Relaxed structures: K2ScSbTe4

In K2ScSbTe4, a fraction x of the K atoms was replaced by Rb. Every composition used one cell of 8 atoms with 2 of these sites, and the atoms and the lattice relaxed.

K2ScSbTe4 (P2/m), relaxed in PBEsol (VASP):
{"group": "P2/m", "cell": {"a": 7.584, "b": 4.331, "c": 8.442, "beta": 106.97}, "sites": [["K", "1a", 0, 0, 0], ["K", "1e", 0.5, 0.5, 0], ["Sb", "1g", 0.5, 0, 0.5], ["Sc", "1f", 0, 0.5, 0.5], ["Te", "2m", 0.2239, 0, 0.6989], ["Te", "2n", 0.2537, 0.5, 0.2966]]}

K2ScSbTe4 (P2/m), relaxed in mBEEF (VASP):
{"group": "P2/m", "cell": {"a": 7.691, "b": 4.407, "c": 8.54, "beta": 107.22}, "sites": [["K", "1a", 0, 0, 0], ["K", "1e", 0.5, 0.5, 0], ["Sb", "1g", 0.5, 0, 0.5], ["Sc", "1f", 0, 0.5, 0.5], ["Te", "2m", 0.2257, 0, 0.6973], ["Te", "2n", 0.2568, 0.5, 0.2998]]}

K2ScSbTe4 (P2/m), relaxed in HSE06 (VASP):
{"group": "P2/m", "cell": {"a": 7.64, "b": 4.371, "c": 8.546, "beta": 106.96}, "sites": [["K", "1a", 0, 0, 0], ["K", "1e", 0.5, 0.5, 0], ["Sb", "1g", 0.5, 0, 0.5], ["Sc", "1f", 0, 0.5, 0.5], ["Te", "2m", 0.2244, 0, 0.6972], ["Te", "2n", 0.256, 0.5, 0.2991]]}

K2ScSbTe4 (P2/m), relaxed in LDA (SIESTA):
{"group": "P2/m", "cell": {"a": 7.526, "b": 4.292, "c": 8.302, "beta": 107.07}, "sites": [["K", "1a", 0, 0, 0], ["K", "1e", 0.5, 0.5, 0], ["Sb", "1g", 0.5, 0, 0.5], ["Sc", "1f", 0, 0.5, 0.5], ["Te", "2m", 0.2235, 0, 0.7031], ["Te", "2n", 0.25, 0.5, 0.2911]]}

RbKScSbTe4 (P2/m), relaxed in PBEsol (VASP):
{"group": "P2/m", "cell": {"a": 7.608, "b": 4.348, "c": 8.591, "beta": 106.7}, "sites": [["K", "1e", 0.5, 0.5, 0], ["Rb", "1a", 0, 0, 0], ["Sb", "1g", 0.5, 0, 0.5], ["Sc", "1f", 0, 0.5, 0.5], ["Te", "2m", 0.2243, 0, 0.695], ["Te", "2n", 0.257, 0.5, 0.3023]]}

RbKScSbTe4 (P2/m), relaxed in mBEEF (VASP):
{"group": "P2/m", "cell": {"a": 7.714, "b": 4.425, "c": 8.709, "beta": 106.91}, "sites": [["K", "1e", 0.5, 0.5, 0], ["Rb", "1a", 0, 0, 0], ["Sb", "1g", 0.5, 0, 0.5], ["Sc", "1f", 0, 0.5, 0.5], ["Te", "2m", 0.2262, 0, 0.6932], ["Te", "2n", 0.2607, 0.5, 0.3059]]}

RbKScSbTe4 (P2/m), relaxed in HSE06 (VASP):
{"group": "P2/m", "cell": {"a": 7.666, "b": 4.389, "c": 8.7, "beta": 106.71}, "sites": [["K", "1e", 0.5, 0.5, 0], ["Rb", "1a", 0, 0, 0], ["Sb", "1g", 0.5, 0, 0.5], ["Sc", "1f", 0, 0.5, 0.5], ["Te", "2m", 0.2247, 0, 0.6932], ["Te", "2n", 0.2593, 0.5, 0.3047]]}

RbKScSbTe4 (P2/m), relaxed in LDA (SIESTA):
{"group": "P2/m", "cell": {"a": 7.552, "b": 4.311, "c": 8.467, "beta": 106.78}, "sites": [["K", "1e", 0.5, 0.5, 0], ["Rb", "1a", 0, 0, 0], ["Sb", "1g", 0.5, 0, 0.5], ["Sc", "1f", 0, 0.5, 0.5], ["Te", "2m", 0.2239, 0, 0.6985], ["Te", "2n", 0.2539, 0.5, 0.2976]]}

Rb2ScSbTe4 (P2/m), relaxed in PBEsol (VASP):
{"group": "P2/m", "cell": {"a": 7.633, "b": 4.358, "c": 8.713, "beta": 106.5}, "sites": [["Rb", "1a", 0, 0, 0], ["Rb", "1e", 0.5, 0.5, 0], ["Sb", "1g", 0.5, 0, 0.5], ["Sc", "1f", 0, 0.5, 0.5], ["Te", "2m", 0.221, 0, 0.6908], ["Te", "2n", 0.2563, 0.5, 0.3051]]}

Rb2ScSbTe4 (P2/m), relaxed in mBEEF (VASP):
{"group": "P2/m", "cell": {"a": 7.742, "b": 4.436, "c": 8.863, "beta": 106.53}, "sites": [["Rb", "1a", 0, 0, 0], ["Rb", "1e", 0.5, 0.5, 0], ["Sb", "1g", 0.5, 0, 0.5], ["Sc", "1f", 0, 0.5, 0.5], ["Te", "2m", 0.2219, 0, 0.6881], ["Te", "2n", 0.2602, 0.5, 0.3091]]}

Rb2ScSbTe4 (P2/m), relaxed in HSE06 (VASP):
{"group": "P2/m", "cell": {"a": 7.691, "b": 4.4, "c": 8.826, "beta": 106.49}, "sites": [["Rb", "1a", 0, 0, 0], ["Rb", "1e", 0.5, 0.5, 0], ["Sb", "1g", 0.5, 0, 0.5], ["Sc", "1f", 0, 0.5, 0.5], ["Te", "2m", 0.2214, 0, 0.6889], ["Te", "2n", 0.2587, 0.5, 0.3076]]}

Rb2ScSbTe4 (P2/m), relaxed in LDA (SIESTA):
{"group": "P2/m", "cell": {"a": 7.581, "b": 4.32, "c": 8.592, "beta": 106.55}, "sites": [["Rb", "1a", 0, 0, 0], ["Rb", "1e", 0.5, 0.5, 0], ["Sb", "1g", 0.5, 0, 0.5], ["Sc", "1f", 0, 0.5, 0.5], ["Te", "2m", 0.2202, 0, 0.6939], ["Te", "2n", 0.253, 0.5, 0.3008]]}
